Relaxed structures: Sr2HfZrO6

Films of Sr2HfZrO6 with (100) faces were cut to different thicknesses. Each has the bulk's composition, and bare surfaces. The in-plane lattice was held at the bulk's, and all atoms relaxed.

The (100) surface of Sr2HfZrO6 (I4/m), 5.8 Å film, relaxed in PBE:
20
Lattice="8.3732 0 0 0 5.7991 0 0 0 18.1553" pbc="T T F"
O 0 1.378 6.691
O 4.187 4.438 6.721
Sr 2.105 0 7.274
Sr 6.268 0 7.274
Zr 0 2.706 8.082
Hf 4.187 3.093 8.108
O 4.187 1.031 8.201
O 2.098 2.903 8.222
O 6.275 2.903 8.222
O 0 4.794 8.194
O 2.088 5.796 9.933
O 6.285 5.796 9.933
O 0 1.869 9.955
O 4.187 3.905 9.961
Hf 0 5.606 10.047
Zr 4.187 0.193 10.073
Sr 2.081 2.9 10.881
Sr 6.292 2.9 10.881
O 0 4.261 11.434
O 4.187 1.522 11.464
